Li4Sr (P63/mmc)

The starting structure is that of Li4Ba (P6_3/mmc), with Ba replaced by Sr.

Method
The geometry is from PBE (GPAW, 450 eV cutoff) under symmetry constraints. Values from the machine-learned potential PET-OMat-S follow a separate relaxation.

Computing times, on virtual CPUs of a shared server
Method | k-points | One run
PBE (GPAW) | 4×4×4 | 2.5 min on 8 CPUs
PET-OMat-S | n/a | under 1 s on 1 CPU
One run is the wall time to compute the 30-atom cell from scratch, at fixed geometry with those k-points, plus any analysis of its bands, orbitals and charges, which differs between methods.

The density of states is a broadened average over interpolated bands, and can be 20% or more from the value at the Fermi level itself. The k-mesh alone can make changes of about 3% in the density of states, so its trend here is hardly resolved.

Structure
data_Li4Sr
_symmetry_space_group_name_H-M 'P63/mmc'
_symmetry_Int_Tables_number 194
_cell_length_a 10.572
_cell_length_b 10.572
_cell_length_c 8.512
_cell_angle_alpha 90
_cell_angle_beta 90
_cell_angle_gamma 120
loop_
_atom_site_label
_atom_site_fract_x
_atom_site_fract_y
_atom_site_fract_z
Li1 0 0 0
Li2 0.6667 0.3333 0.0832
Li3 0.1029 0.2059 0.25
Li4 0.3348 0.1674 0.0676
Sr1 0.0586 0.5293 0.25

Properties
Property | PBE | PET-OMat-S
Formation energy (eV/atom) | −0.003 | −0.003
Volume per atom (Å³) | 27.46 | 27.30
Bulk modulus (GPa) | n/a | 13
Density of states within 0.4 eV of E_F (states/eV per atom) | 0.64 | n/a

It has no band gap in PBE, and the states at the Fermi level are mainly Li p and Sr d.

Stability
At 0 K, PET-OMat-S finds no imaginary vibration in a supercell of 60 atoms.